Computed properties of WMo3ReS10 (Cm)

The starting structure is that of MoS2 (R3m), with 1/5 of the Mo replaced by W and 1/5 of the Mo replaced by Re in one ordered arrangement.

How was it computed?
Our DFT code relaxed the cell in r2SCAN+D3(BJ), with our DFT code's soft PAW datasets, plane waves to 500 eV, Gaussian smearing of 0.1 eV. That geometry also served for the hybrid HSE06+D3(BJ) (our DFT code). A copy was also relaxed with rVV10 (our DFT code).

Computing times, on virtual CPUs of a shared AMD EPYC server
Method | k-points | One run
r2SCAN+D3(BJ) (our DFT code) | 10×10×10 | 96 s on 12 CPUs
r2SCAN+D3(BJ) (VASP) | 10×10×10 | not given
rVV10 (our DFT code) | 10×10×10 | 94 s on 8 CPUs
r2SCAN+D3(BJ)-ATM (our DFT code) | 10×10×10 | 1.9 min on 4 CPUs
HSE06+D3(BJ) (our DFT code) | 10×10×10 | 5.4 min on 16 CPUs
HISS (our DFT code) | 10×10×10 | 4.8 min on 16 CPUs
One run is the wall time to compute the 15-atom cell from scratch, at fixed geometry with those k-points, plus any analysis of its bands, orbitals and charges, which differs between methods.

The formation energy's elemental references include the S8 molecule. HSE06+D3(BJ) tends to make a metal's bands too wide and its moments too large, so a GGA is often nearer to measurement. The density of states is a broadened average over interpolated bands, and can be 20% or more from the value at the Fermi level itself.

Where are the atoms?
The crystal is monoclinic (Cm). Its primitive cell in POSCAR format:
WMo3ReS10
1.0
0 -3.1966 0
-6.1861 1.5983 -0.0408
-1.9127 1.5983 -13.5876
S Mo W Re
10 3 1 1
Direct
0.8146 0.7469 0.8823
0.0512 0.2535 0.8489
0.216 0.751 0.681
0.4494 0.2502 0.6487
0.6172 0.7499 0.4845
0.8522 0.2528 0.4516
0.0163 0.7485 0.284
0.2519 0.2533 0.2505
0.4156 0.7477 0.0834
0.6514 0.2528 0.05
0 0.0002 0.9999
0.2012 0.0015 0.4008
0.6006 0.0008 0.2004
0.3999 0.0003 0.7996
0.8005 0.0008 0.6003

What does the calculation predict?
Formation energy (eV/atom): r2SCAN+D3(BJ) gives −0.921, rVV10 gives −0.830
Volume per atom (Å³): r2SCAN+D3(BJ) gives 17.90, rVV10 gives 18.46
Density of states within 0.4 eV of E_F (states/eV per atom): r2SCAN+D3(BJ) gives 0.38, HSE06+D3(BJ) gives 0.20, rVV10 gives 0.46

It has no band gap in r2SCAN+D3(BJ), and the states at the Fermi level are mainly Re d and Mo d. It has none in HSE06+D3(BJ) or HISS either.